Relaxed structures: MoTe2

Biaxial strain was applied to MoTe2 in the (001) plane. Positive strain is tensile. The atoms and the rest of the lattice relaxed, so that the only stress is the imposed one.

MoTe2 (P21/m), +1% biaxial strain in the (001) plane, relaxed in PBE+D3(BJ) (VASP):
{"group": "P2_1/m", "cell": {"a": 6.398, "b": 3.505, "c": 13.133, "beta": 93.84}, "sites": [["Mo", "2e", 0.1824, 0.25, 0.0078], ["Mo", "2e", 0.3194, 0.75, 0.5064], ["Te", "2e", 0.0554, 0.25, 0.3932], ["Te", "2e", 0.0952, 0.75, 0.1562], ["Te", "2e", 0.4128, 0.75, 0.8936], ["Te", "2e", 0.4414, 0.25, 0.6556]]}

MoTe2 (P21/m), +1% biaxial strain in the (001) plane, relaxed in LDA (CP2K):
{"group": "P2_1/m", "cell": {"a": 6.348, "b": 3.518, "c": 13.421, "beta": 93.21}, "sites": [["Mo", "2e", 0.1802, 0.25, 0.0078], ["Mo", "2e", 0.3214, 0.75, 0.5069], ["Te", "2e", 0.0602, 0.25, 0.3958], ["Te", "2e", 0.0945, 0.75, 0.1525], ["Te", "2e", 0.4137, 0.75, 0.8962], ["Te", "2e", 0.4373, 0.25, 0.652]]}

MoTe2 (P21/m), +2% biaxial strain in the (001) plane, relaxed in PBE+D3(BJ) (VASP):
{"group": "P2_1/m", "cell": {"a": 6.462, "b": 3.539, "c": 13.019, "beta": 93.85}, "sites": [["Mo", "2e", 0.1827, 0.25, 0.0077], ["Mo", "2e", 0.319, 0.75, 0.5063], ["Te", "2e", 0.056, 0.25, 0.3935], ["Te", "2e", 0.0954, 0.75, 0.1564], ["Te", "2e", 0.4129, 0.75, 0.894], ["Te", "2e", 0.4409, 0.25, 0.6557]]}

MoTe2 (P21/m), +2% biaxial strain in the (001) plane, relaxed in LDA (CP2K):
{"group": "P2_1/m", "cell": {"a": 6.41, "b": 3.553, "c": 13.271, "beta": 93.45}, "sites": [["Mo", "2e", 0.1807, 0.25, 0.0078], ["Mo", "2e", 0.321, 0.75, 0.5068], ["Te", "2e", 0.0598, 0.25, 0.3959], ["Te", "2e", 0.0957, 0.75, 0.153], ["Te", "2e", 0.4127, 0.75, 0.8962], ["Te", "2e", 0.4378, 0.25, 0.6524]]}

MoTe2 (P21/m), +3% biaxial strain in the (001) plane, relaxed in PBE+D3(BJ) (VASP):
{"group": "P2_1/m", "cell": {"a": 6.525, "b": 3.574, "c": 12.921, "beta": 93.84}, "sites": [["Mo", "2e", 0.183, 0.25, 0.0076], ["Mo", "2e", 0.3184, 0.75, 0.5063], ["Te", "2e", 0.0566, 0.25, 0.3938], ["Te", "2e", 0.0953, 0.75, 0.1564], ["Te", "2e", 0.4131, 0.75, 0.8943], ["Te", "2e", 0.4405, 0.25, 0.6556]]}

MoTe2 (P21/m), +3% biaxial strain in the (001) plane, relaxed in r2SCAN+rVV10 (VASP):
{"group": "P2_1/m", "cell": {"a": 6.523, "b": 3.608, "c": 13.534, "beta": 93.61}, "sites": [["Mo", "2e", 0.1811, 0.25, 0.0074], ["Mo", "2e", 0.3207, 0.75, 0.5064], ["Te", "2e", 0.0599, 0.25, 0.3976], ["Te", "2e", 0.0967, 0.75, 0.149], ["Te", "2e", 0.4118, 0.75, 0.898], ["Te", "2e", 0.4378, 0.25, 0.6485]]}

MoTe2 (P21/m), +3% biaxial strain in the (001) plane, relaxed in LDA (CP2K):
{"group": "P2_1/m", "cell": {"a": 6.473, "b": 3.588, "c": 13.143, "beta": 93.61}, "sites": [["Mo", "2e", 0.1813, 0.25, 0.0077], ["Mo", "2e", 0.3204, 0.75, 0.5067], ["Te", "2e", 0.0597, 0.25, 0.3959], ["Te", "2e", 0.0965, 0.75, 0.1533], ["Te", "2e", 0.4121, 0.75, 0.8964], ["Te", "2e", 0.4382, 0.25, 0.6526]]}

MoTe2 (P21/m), +3% biaxial strain in the (001) plane, other dimensions held, relaxed in PBE+D3(BJ) (VASP):
{"group": "P2_1/m", "cell": {"a": 6.525, "b": 3.574, "c": 13.268, "beta": 94.13}, "sites": [["Mo", "2e", 0.1825, 0.25, 0.0076], ["Mo", "2e", 0.3193, 0.75, 0.5063], ["Te", "2e", 0.0559, 0.25, 0.3956], ["Te", "2e", 0.097, 0.75, 0.1531], ["Te", "2e", 0.4116, 0.75, 0.8961], ["Te", "2e", 0.4421, 0.25, 0.6524]]}

MoTe2 (P21/m), +3% biaxial strain in the (001) plane, other dimensions held, relaxed in LDA (CP2K):
{"group": "P2_1/m", "cell": {"a": 6.474, "b": 3.588, "c": 13.609, "beta": 92.98}, "sites": [["Mo", "2e", 0.1803, 0.25, 0.0075], ["Mo", "2e", 0.3211, 0.75, 0.5068], ["Te", "2e", 0.0627, 0.25, 0.3988], ["Te", "2e", 0.0938, 0.75, 0.1486], ["Te", "2e", 0.4143, 0.75, 0.8991], ["Te", "2e", 0.4357, 0.25, 0.6482]]}
